Relaxed structures: CdO

The outermost plane of Cd on both faces of a (110) film of CdO was replaced by Mg, Ni or Cu. The film has 10 atoms in its cell. They relaxed, at the in-plane lattice that an earlier step gave it.

A (110) film of CdO, about 9 Å thick, relaxed in PBEsol (VASP):
10
Lattice="5.0734 0 0 0 3.5874 0 0 0 20.1752" pbc="T T F"
O 1.319 0 6.472
Cd 2.337 1.794 6.746
Cd 0.046 0 8.259
O 3.866 1.794 8.293
O 1.309 0 10.088
Cd 2.58 1.794 10.088
Cd 0.046 0 11.917
O 3.866 1.794 11.882
Cd 2.337 1.794 13.429
O 1.319 0 13.703

A (110) film of CdO, about 9 Å thick, relaxed in WC (SIESTA):
10
Lattice="5.0734 0 0 0 3.5874 0 0 0 20.1752" pbc="T T F"
O 1.308 0 6.45
Cd 2.342 1.794 6.739
Cd 0.049 0 8.255
O 3.866 1.794 8.291
O 1.31 0 10.088
Cd 2.584 1.794 10.088
Cd 0.049 0 11.921
O 3.866 1.794 11.884
Cd 2.342 1.794 13.436
O 1.308 0 13.725

A (110) film of CdO, about 9 Å thick, with Mg for the outermost Cd, relaxed in PBEsol (VASP):
10
Lattice="5.0734 0 0 0 3.5874 0 0 0 20.2311" pbc="T T F"
O 1.602 0 6.804
Mg 2.288 1.794 6.994
Cd 5.043 0 8.27
O 3.771 1.794 8.266
O 1.236 0 10.116
Cd 2.53 1.794 10.116
Cd 5.043 0 11.962
O 3.771 1.794 11.965
Mg 2.288 1.794 13.237
O 1.602 0 13.427

A (110) film of CdO, about 9 Å thick, with Mg for the outermost Cd, relaxed in WC (SIESTA):
10
Lattice="5.0734 0 0 0 3.5874 0 0 0 20.2311" pbc="T T F"
O 1.577 0 6.766
Mg 2.293 1.794 6.974
Cd 5.049 0 8.269
O 3.777 1.794 8.266
O 1.242 0 10.116
Cd 2.539 1.794 10.116
Cd 5.049 0 11.962
O 3.777 1.794 11.965
Mg 2.293 1.794 13.257
O 1.577 0 13.465

A (110) film of CdO, about 9 Å thick, with Ni for the outermost Cd, spin-polarized, relaxed in PBEsol (VASP):
10
Lattice="5.0734 0 0 0 3.5874 0 0 0 20.2311" pbc="T T F"
O 1.888 0 7.002
Ni 2.198 1.794 7.219
Cd 5.018 0 8.249
O 3.732 1.794 8.288
O 1.111 0 10.116
Cd 2.389 1.794 10.116
O 3.732 1.794 11.943
Cd 5.018 0 11.982
Ni 2.198 1.794 13.012
O 1.888 0 13.229

A (110) film of CdO, about 9 Å thick, with Ni for the outermost Cd, spin-polarized, relaxed in WC (SIESTA):
10
Lattice="5.0734 0 0 0 3.5874 0 0 0 20.2311" pbc="T T F"
O 1.877 0 6.992
Ni 2.192 1.794 7.215
Cd 5.012 0 8.26
O 3.74 1.794 8.29
O 1.127 0 10.116
Cd 2.403 1.794 10.116
O 3.74 1.794 11.941
Cd 5.012 0 11.971
Ni 2.192 1.794 13.016
O 1.877 0 13.239

A (110) film of CdO, about 9 Å thick, with Cu for the outermost Cd, spin-polarized, relaxed in PBEsol (VASP):
10
Lattice="5.0734 0 0 0 3.5874 0 0 0 20.2311" pbc="T T F"
O 1.765 0 6.903
Cu 2.221 1.794 7.16
Cd 5.038 0 8.246
O 3.76 1.794 8.298
O 1.161 0 10.116
Cd 2.442 1.794 10.116
O 3.76 1.794 11.933
Cd 5.038 0 11.985
Cu 2.221 1.794 13.071
O 1.765 0 13.328

A (110) film of CdO, about 9 Å thick, with Cu for the outermost Cd, spin-polarized, relaxed in WC (SIESTA) (doubtful):
10
Lattice="5.0734 0 0 0 3.5874 0 0 0 20.2311" pbc="T T F"
O 1.753 0 6.884
Cu 2.228 1.794 7.144
Cd 5.034 0 8.249
O 3.765 1.794 8.304
O 1.166 0 10.116
Cd 2.448 1.794 10.116
O 3.765 1.794 11.927
Cd 5.034 0 11.982
Cu 2.228 1.794 13.087
O 1.753 0 13.347
